Computed properties of MgCd2Cu2O5 (Cm)

This crystal was built from MgCd2Zn2O5 (Cm; itself made from ZnO by substitution) by replacing Zn by Cu.

Method
PBEsol: plane-wave DFT (our DFT code), gave the structure
PET-OMat-S: machine-learned potential, relaxed for itself
r2SCAN: meta-GGA DFT (our DFT code), relaxed for itself

Computing times, on virtual CPUs of a shared AMD EPYC server
Method | k-points | One run
PBEsol (our DFT code) | 9×9×9 | 2.8 min on 2 CPUs
r2SCAN (our DFT code) | 9×9×9 | 84 s on 4 CPUs
HSE06 (our DFT code) | 9×9×9 | 3 min on 16 CPUs
HISS (our DFT code) | 9×9×9 | 14 min on 16 CPUs
HSE06 (VASP) | 5×5×5 | not given
PET-OMat-S | n/a | under 1 s on 1 CPU
PBEsol+DMFT (w2dynamics) | 10×10×10 | not given
One run is the wall time to compute the 10-atom cell from scratch, at fixed geometry with those k-points, plus any analysis of its bands, orbitals and charges, which differs between methods. DMFT's k-points and times are for primitive cells, which can have fewer atoms, and one run covers its bands and all the iterations of its loop.

The cell's proportions changed by 36% as it relaxed. Bulk MgCd2Cu2O5 was computed with parallel spins. At its relaxed geometry under PBEsol, the lower of two antiparallel starts ends about 15 meV per magnetic atom lower, so the moment, gap and stability given are not the ground state's.

Structure
The crystal is monoclinic (Cm). Its primitive cell in extended XYZ format, in Å:
10
Lattice="0 -3.529 0 -5.8302 1.7645 0.6005 -0.81 1.7645 -5.9715" pbc="T T T"
O -0.236 -1.765 -0.6
O -5.49 1.765 -2.964
O -4.601 0 -5.235
O -2.682 0 -1.606
O -2.404 1.765 -4.873
Mg -2.251 -1.765 -0.62
Cu -6.543 0 -5.308
Cu -4.372 1.765 -4.557
Cd -4.846 0 -1.835
Cd -1.84 0 -3.585

Stability
At 0 K, PET-OMat-S finds no imaginary vibration in a supercell of 80 atoms.

Properties
Band gap (eV): PBEsol gives 0.00, r2SCAN gives 0.27
Formation energy (eV/atom): PBEsol gives −1.076, r2SCAN gives −1.253
Spin moment per atom (μB): PBEsol gives 0.18, r2SCAN gives 0.20
Volume per atom (Å³): PBEsol gives 12.46, PET-OMat-S gives 13.03, r2SCAN gives 12.52
Bulk modulus (GPa): PET-OMat-S gives 100

It has no band gap in PBEsol, and the states at the Fermi level are mainly Cu d and O p. Dynamical mean-field theory (PBEsol+DMFT in w2dynamics; U = 9.4 eV and J = 0.98 eV on Cu d; a static U of 8 eV on O p) describes the paramagnet at 600 K. Such results depend on U and J, and a gap is typically 0.6 eV off. The paramagnet is an insulator, whose gap is set by a wide band with few states. It has a gap of about 1.9 eV and unscreened d moments of up to 0.9 μB.